Crystal record: VFe2P2 (Pbcm)

The starting structure is that of Fe2HfSi2 (Pbcm), with Hf replaced by V, and Si replaced by P.

Method
VASP relaxed the atoms and the lattice in PBE, with PBE PAW potentials (P, V_pv, Fe_pv), a 520 eV cutoff, Gaussian smearing of 0.1 eV and 4×4×5 k-points along the computed cell's own vectors. The spins are collinear and spin–orbit coupling is left out, so no moment has an orbital part. An atom's moment is the part within a sphere round it, so the atoms' moments needn't add up to the cell's. In a test, such moments on V to Ni lay typically 0.2 to 0.4 μB from measured ordered moments. In a test, a search of spin orders like the one below ended with antiparallel spins for three in four known antiferromagnets, and with parallel ones for seven in eight ferromagnets.

Computing times, on virtual CPUs of a shared Intel Xeon server
Method | k-points | Work | Runs | Total CPU time
PBE (VASP) | 4×4×5 | 1 cell of 20 atoms, relaxed | 6 | 6 h
A total includes any relaxation, mostly from another method's geometry, and further runs for band edges, spin states, other properties or references, whose cells and meshes can differ.

A machine-learned potential finds that the relaxed structure, once disturbed, distorts and gains about 35 meV per atom or more. The PBE formation energy is against the pure elements, each relaxed by the same method, and has no fitted corrections. In a test on known compounds, such values lay typically 0.05 eV per atom from measured enthalpies, and over 0.18 in one case of ten. It doesn't show whether the crystal is stable against other compounds.

Structure
The crystal is orthorhombic, Pbcm (No. 57), with a = 6.766 Å, b = 6.760 Å, c = 4.960 Å. These and the sites are of the conventional cell, and the computed one has 20 atoms.

Element | Site | Position | Spin moment in PBE (μB)
P | 4d | 0.4274, 0.4487, 1/4 | −0.01
P | 4c | 0.0311, 3/4, 0 | −0.01
V | 4d | 0.2762, 0.1239, 1/4 | −0.02
Fe | 4d | 0.1122, 0.4913, 1/4 | 0.63
Fe | 4c | 0.6286, 1/4, 0 | 0.88

Results
Property | Method and value
Net spin moment of the 20-atom cell | PBE gives 5.72 μB
Formation energy | PBE gives −0.548 eV/atom
Volume | PBE gives 11.34 Å³ per atom

In PBE the state given has parallel spins, and no gap or one of under 0.1 eV. Its spins started with sizes of 2.5 μB on V and 3 μB on Fe. The crystal was first relaxed from a start with parallel spins, and two other patterns of signs were then tried at that geometry. The first state is the one given. The nearest other had antiparallel spins that cancel, and lay 27 meV per atom of Fe above it. An order that wasn't tried may lie lower. The relaxation kept the symmetry of the atoms and their starting spins. Any distortions of under 0.02 Å were then averaged out.